Tetragonal ZnPb3O4 from first principles

This crystal was built from SnO (P4/nmm) by replacing 25% of the Sn by Zn in an ordered pattern, then replacing Sn by Pb.

We optimised the atoms and lattice with plane-wave PBE+D3(BJ) in our DFT code, keeping the symmetry. We then ran the hybrid HSE06@PBE (GPAW) on the result. For comparison we relaxed it with the machine-learned potential MACE-MPA-0+D3(BJ) and r2SCAN+rVV10 (our DFT code).

Computing times, on virtual CPUs of a shared Intel Xeon (Granite Rapids) server
Method | k-points | One run
PBE+D3(BJ) (our DFT code) | 9×9×9 | 2.1 min on 1 CPU
r2SCAN+rVV10 (our DFT code) | 9×9×9 | 1.6 min on 2 CPUs
HSE06@PBE (GPAW) | 5×5×5 | not given
MACE-MPA-0+D3(BJ) | n/a | under 1 s on 1 CPU
One run is the wall time to compute the 8-atom cell from scratch, at fixed geometry with those k-points, plus any analysis of its bands, orbitals and charges, which differs between methods.

The HSE06@PBE k-mesh misses a band edge, which was reached by a step of 0.22 eV along the PBE+D3(BJ) bands. Spin-orbit coupling is left out of the properties listed below, though the crystal holds Pb.

The crystal is tetragonal (I4mm). Its primitive cell in fractional coordinates:
a, b, c = 6.203, 6.203, 6.203 Å; α, β, γ = 125.35°, 125.35°, 80.95°
O 0.4843 0.9928 0.5
O 0.9928 0.4843 0.5
O 0.9928 0.9928 0.0085
O 0.4843 0.4843 0.9915
Zn 0.1988 0.1988 0.5
Pb 0.6155 0.6155 0.5
Pb 0.8657 0.3657 0
Pb 0.3657 0.8657 0

Zn has 4 O at 2.01 Å; Pb has 4 O at 2.34 to 2.35 Å.

Property | PBE+D3(BJ) | HSE06@PBE | MACE-MPA-0+D3(BJ) | r2SCAN+rVV10
Band gap (eV) | 1.71 | 2.92 | n/a | 2.05
Formation energy (eV/atom) | −1.084 | n/a | −1.234 | n/a
Volume per atom (Å³) | 19.12 | n/a | 18.65 | 18.72
Highest TO phonon at Γ (cm⁻¹) | 516 | n/a | 502 | 549

In PBE+D3(BJ) the gap is indirect; the valence edge is mainly O p.

At 0 K, PBE+D3(BJ) finds no imaginary vibration at the zone centre, though MACE-MPA-0+D3(BJ) finds almost no stiffness against one strain.